Relaxed structures: Ru5GeSi4

Films of Ru5GeSi4 with (110) faces were cut to different thicknesses. Each has the bulk's composition, and bare surfaces. The in-plane lattice was held at the bulk's, and all atoms relaxed.

Ru5GeSi4 (P4/mmm), relaxed in PBEsol (GPAW):
{"group": "P4/mmm", "cell": {"a": 2.93, "c": 14.681}, "sites": [["Ge", "1d", 0.5, 0.5, 0.5], ["Ru", "1a", 0, 0, 0], ["Ru", "2g", 0, 0, 0.1977], ["Ru", "2g", 0, 0, 0.3949], ["Si", "2h", 0.5, 0.5, 0.0991], ["Si", "2h", 0.5, 0.5, 0.2973]]}

The (110) surface of Ru5GeSi4 (P4/mmm), 4.1 Å film, relaxed in r2SCAN (VASP):
20
Lattice="14.7022 0 0 0 4.1468 0 0 0 15.0716" pbc="T T F"
Ge 7.351 0 6.384
Ru 0 2.073 6.534
Ru 2.924 2.073 6.534
Ru 5.846 2.073 6.532
Ru 8.856 2.073 6.532
Ru 11.778 2.073 6.534
Si 1.464 0 6.575
Si 4.4 0 6.585
Si 10.302 0 6.585
Si 13.238 0 6.575
Ru 0 0 8.538
Ru 2.924 0 8.538
Ru 5.846 0 8.54
Ru 8.856 0 8.54
Ru 11.778 0 8.538
Si 1.464 2.073 8.497
Si 4.4 2.073 8.487
Si 10.302 2.073 8.487
Si 13.238 2.073 8.497
Ge 7.351 2.073 8.688

The (110) surface of Ru5GeSi4 (P4/mmm), 4.1 Å film, relaxed in PBEsol (GPAW):
20
Lattice="14.6813 0 0 0 4.143 0 0 0 15.0716" pbc="T T F"
Ge 7.341 0 6.383
Ru 0 2.072 6.536
Ru 2.92 2.072 6.537
Ru 5.839 2.072 6.535
Ru 8.842 2.072 6.535
Ru 11.761 2.072 6.537
Si 1.461 0 6.555
Si 4.391 0 6.565
Si 10.29 0 6.565
Si 13.221 0 6.555
Ru 0 0 8.535
Ru 2.92 0 8.535
Ru 5.839 0 8.536
Ru 8.842 0 8.536
Ru 11.761 0 8.535
Si 1.461 2.072 8.516
Si 4.391 2.072 8.507
Si 10.29 2.072 8.507
Si 13.221 2.072 8.516
Ge 7.341 2.072 8.688

The (110) surface of Ru5GeSi4 (P4/mmm), 6.2 Å film, relaxed in r2SCAN (VASP):
30
Lattice="14.7022 0 0 0 4.1468 0 0 0 17.1431" pbc="T T F"
Ge 7.351 0 6.185
Si 1.459 0 6.515
Si 4.413 0 6.543
Si 10.289 0 6.543
Si 13.243 0 6.515
Ru 0 2.073 6.606
Ru 2.929 2.073 6.61
Ru 5.854 2.073 6.574
Ru 8.848 2.073 6.574
Ru 11.773 2.073 6.61
Ru 0 0 8.572
Ru 2.892 0 8.572
Ru 5.805 0 8.572
Ru 8.897 0 8.572
Ru 11.81 0 8.572
Si 1.46 2.073 8.572
Si 4.391 2.073 8.572
Ge 7.351 2.073 8.572
Si 10.311 2.073 8.572
Si 13.242 2.073 8.572
Ru 0 2.073 10.537
Ru 2.929 2.073 10.533
Ru 11.773 2.073 10.533
Si 1.459 0 10.628
Si 4.413 0 10.6
Si 10.289 0 10.6
Si 13.243 0 10.628
Ru 5.854 2.073 10.569
Ru 8.848 2.073 10.569
Ge 7.351 0 10.958

The (110) surface of Ru5GeSi4 (P4/mmm), 6.2 Å film, relaxed in PBEsol (GPAW):
30
Lattice="14.6813 0 0 0 4.143 0 0 0 17.1431" pbc="T T F"
Ge 7.341 0 6.208
Si 1.458 0 6.503
Si 4.404 0 6.527
Si 10.278 0 6.527
Si 13.223 0 6.503
Ru 0 2.072 6.607
Ru 2.927 2.072 6.611
Ru 5.849 2.072 6.58
Ru 8.832 2.072 6.58
Ru 11.754 2.072 6.611
Ru 0 0 8.572
Ru 2.886 0 8.572
Ru 5.795 0 8.572
Ru 8.886 0 8.572
Ru 11.795 0 8.572
Si 1.458 2.072 8.572
Si 4.386 2.072 8.572
Ge 7.341 2.072 8.572
Si 10.295 2.072 8.572
Si 13.223 2.072 8.572
Ru 0 2.072 10.536
Ru 2.927 2.072 10.532
Ru 11.754 2.072 10.532
Si 1.458 0 10.64
Si 4.404 0 10.617
Si 10.278 0 10.617
Si 13.223 0 10.64
Ru 5.849 2.072 10.563
Ru 8.832 2.072 10.563
Ge 7.341 0 10.935

The (110) surface of Ru5GeSi4 (P4/mmm), 8.3 Å film, relaxed in r2SCAN (VASP):
40
Lattice="14.7022 0 0 0 4.1468 0 0 0 19.2147" pbc="T T F"
Ge 7.351 0 6.177
Si 1.464 0 6.528
Si 4.384 0 6.521
Si 10.318 0 6.521
Si 13.238 0 6.528
Ru 5.832 2.073 6.53
Ru 8.871 2.073 6.53
Ru 0 2.073 6.617
Ru 2.921 2.073 6.608
Ru 11.781 2.073 6.608
Si 1.464 2.073 8.545
Si 4.4 2.073 8.537
Ge 7.351 2.073 8.482
Si 10.302 2.073 8.537
Si 13.238 2.073 8.545
Ru 0 0 8.632
Ru 2.9 0 8.628
Ru 5.804 0 8.594
Ru 8.898 0 8.594
Ru 11.802 0 8.628
Ru 0 2.073 10.582
Ru 2.9 2.073 10.586
Ru 5.804 2.073 10.621
Ru 8.898 2.073 10.621
Ru 11.802 2.073 10.586
Si 1.464 0 10.67
Si 4.4 0 10.678
Ge 7.351 0 10.733
Si 10.302 0 10.678
Si 13.238 0 10.67
Ru 0 0 12.597
Ru 2.921 0 12.606
Ru 11.781 0 12.606
Ru 5.832 0 12.685
Ru 8.871 0 12.685
Si 1.464 2.073 12.686
Si 4.384 2.073 12.694
Si 10.318 2.073 12.694
Si 13.238 2.073 12.686
Ge 7.351 2.073 13.037

The (110) surface of Ru5GeSi4 (P4/mmm), 8.3 Å film, relaxed in PBEsol (GPAW):
40
Lattice="14.6813 0 0 0 4.143 0 0 0 19.2147" pbc="T T F"
Ge 7.341 0 6.217
Si 1.46 0 6.512
Si 4.376 0 6.509
Si 10.305 0 6.509
Si 13.221 0 6.512
Ru 5.825 2.072 6.539
Ru 8.857 2.072 6.539
Ru 0 2.072 6.615
Ru 2.918 2.072 6.608
Ru 11.764 2.072 6.608
Si 1.461 2.072 8.548
Si 4.394 2.072 8.544
Ge 7.341 2.072 8.498
Si 10.287 2.072 8.544
Si 13.22 2.072 8.548
Ru 0 0 8.63
Ru 2.899 0 8.627
Ru 5.803 0 8.594
Ru 8.878 0 8.594
Ru 11.782 0 8.627
Ru 0 2.072 10.585
Ru 2.899 2.072 10.587
Ru 5.803 2.072 10.62
Ru 8.878 2.072 10.62
Ru 11.782 2.072 10.587
Si 1.461 0 10.666
Si 4.394 0 10.671
Ge 7.341 0 10.717
Si 10.287 0 10.671
Si 13.22 0 10.666
Ru 0 0 12.6
Ru 2.918 0 12.607
Ru 11.764 0 12.607
Ru 5.825 0 12.676
Ru 8.857 0 12.676
Si 1.46 2.072 12.702
Si 4.376 2.072 12.706
Si 10.305 2.072 12.706
Si 13.221 2.072 12.702
Ge 7.341 2.072 12.998
